Relaxed structures: GaAlSb2

In GaAlSb2, one Ga atom in 6 (site 2 of 3) was replaced by Si or In. All runs used one cell of 24 atoms, in which the atoms and the lattice relaxed.

GaAlSb2 (Pm), relaxed in r2SCAN (VASP):
{"group": "Pm", "cell": {"a": 7.548, "b": 4.358, "c": 10.658, "beta": 90.0}, "sites": [["Al", "1a", 0.3329, 0, 0.6661], ["Al", "1a", 0.9999, 0, 0.9996], ["Al", "1b", 0.5007, 0.5, 0.0005], ["Ga", "1a", 0.6669, 0, 0.3342], ["Ga", "1b", 0.1661, 0.5, 0.3333], ["Ga", "1b", 0.8334, 0.5, 0.6655], ["Sb", "1a", 0.3337, 0, 0.9171], ["Sb", "1a", 0.6675, 0, 0.5833], ["Sb", "1a", 0.9995, 0, 0.2505], ["Sb", "1b", 0.1658, 0.5, 0.5827], ["Sb", "1b", 0.5002, 0.5, 0.2516], ["Sb", "1b", 0.8336, 0.5, 0.9156]]}

Si substituting for Ga (site 2 of 3) in GaAlSb2 (Pm), 1 in 6, relaxed in r2SCAN (VASP):
24
Lattice="-7.5626 4.3761 -0.0037 7.5626 4.3761 0.0037 -0.0053 -4.3761 -10.6496" pbc="T T T"
Al -3.796 -2.177 -10.644
Al -3.796 2.177 -10.644
Sb -0.006 0 -7.983
Sb -3.791 2.191 -7.957
Sb 3.772 2.185 -7.954
Sb -0.002 4.376 -7.984
Ga -1.249 -2.171 -7.083
Si -5.046 0 -7.122
Ga 2.486 0 -7.068
Ga -1.249 2.171 -7.083
Sb 2.515 4.376 -4.481
Sb 2.517 0 -4.424
Sb -1.262 2.19 -4.432
Sb 6.301 2.186 -4.428
Al -2.514 0 -3.564
Ga -6.306 2.193 -3.585
Ga 1.257 2.183 -3.582
Al -2.52 4.376 -3.555
Sb 1.265 2.198 -0.903
Sb -2.52 4.376 -0.879
Sb 5.031 4.376 -0.859
Sb 1.265 6.554 -0.903
Al 0.019 0 -0.026
Al 0.006 4.376 -0.004

Si substituting for Ga (site 2 of 3) in GaAlSb2 (Pm), 1 in 6, relaxed in PBEsol (VASP):
24
Lattice="-7.5424 4.3619 -0.0049 7.5424 4.3619 0.0049 -0.007 -4.3619 -10.6166" pbc="T T T"
Al -3.792 -2.167 -10.608
Al -3.792 2.167 -10.608
Sb -0.002 0 -7.959
Sb -0.003 4.362 -7.957
Sb -3.779 2.181 -7.928
Sb 3.763 2.181 -7.923
Ga -1.244 -2.16 -7.061
Si -5.035 0 -7.098
Ga -1.244 2.16 -7.061
Ga 2.483 0 -7.048
Sb 2.504 4.362 -4.465
Sb 2.509 0 -4.412
Sb -1.258 2.181 -4.419
Sb 6.285 2.181 -4.414
Ga -6.29 2.188 -3.582
Ga 1.252 2.174 -3.577
Al -2.513 0 -3.547
Al -2.514 4.362 -3.545
Sb 1.261 2.191 -0.91
Sb -2.514 4.362 -0.876
Sb 1.261 6.533 -0.91
Sb 5.015 4.362 -0.847
Al 0.02 0 -0.027
Al 0.006 4.362 -0.007

In substituting for Ga (site 2 of 3) in GaAlSb2 (Pm), 1 in 6, relaxed in r2SCAN (VASP):
24
Lattice="-7.5905 4.3827 0.0004 7.5905 4.3827 -0.0004 0.0006 -4.3827 -10.7175" pbc="T T T"
Sb 3.844 2.112 -8.069
Sb -3.747 2.271 -8.069
Sb -0.089 4.383 -8.064
Sb 0.005 0 -8.034
Ga -1.258 -2.191 -7.145
Ga 2.531 0 -7.138
Ga -1.258 2.191 -7.145
In 2.53 4.383 -7.127
Sb 2.523 0 -4.466
Sb -1.258 2.194 -4.479
Sb 6.332 2.189 -4.479
Sb 2.513 4.383 -4.334
Al -2.514 0 -3.588
Ga -6.34 2.211 -3.55
Ga 1.25 2.172 -3.55
Al -2.527 4.383 -3.581
Sb 1.259 2.182 -0.88
Sb -2.53 4.383 -0.893
Sb 5.072 4.383 -0.928
Sb 1.259 6.584 -0.88
Al -3.787 2.176 -0.025
Al 3.804 2.207 -0.025
Al 0 4.383 -0.004
Al 7.574 4.383 -0.004

In substituting for Ga (site 2 of 3) in GaAlSb2 (Pm), 1 in 6, relaxed in PBEsol (VASP):
24
Lattice="-7.5682 4.3696 0.0002 7.5682 4.3696 -0.0002 0.0003 -4.3696 -10.6796" pbc="T T T"
Sb 0.002 0 -8.002
Sb 3.831 2.103 -8.035
Sb -3.737 2.267 -8.035
Sb -0.089 4.37 -8.032
Ga -1.255 -2.184 -7.119
Ga 2.518 0 -7.109
Ga -1.255 2.184 -7.119
In 2.523 4.37 -7.107
Sb -1.251 2.189 -4.464
Sb 6.318 2.181 -4.464
Sb 2.514 0 -4.449
Sb 2.503 4.37 -4.324
Al -2.506 0 -3.581
Al -2.52 4.37 -3.567
Ga -6.32 2.204 -3.54
Ga 1.249 2.166 -3.541
Sb 1.256 2.175 -0.88
Sb -2.523 4.37 -0.887
Sb 5.057 4.37 -0.927
Sb 1.256 6.564 -0.88
Al 3.792 2.201 -0.024
Al 0.002 4.37 -0.003
Al 7.553 4.37 -0.004
Al 3.792 6.538 -0.024
